Relaxed structures: ZrFePdSi2

In ZrFePdSi2, every Zr atom was replaced by Ti or Hf. Each began in the structure of ZrFePdSi2, and the atoms and the lattice relaxed within its symmetry.

TiFePdSi2 (I-4m2), held on the lattice of ZrFePdSi2, relaxed in PBE (VASP):
{"group": "I-4m2", "cell": {"a": 3.859, "c": 9.967}, "sites": [["Fe", "2c", 0, 0.5, 0.25], ["Pd", "2d", 0, 0.5, 0.75], ["Si", "4e", 0, 0, 0.3841], ["Ti", "2a", 0, 0, 0]]}
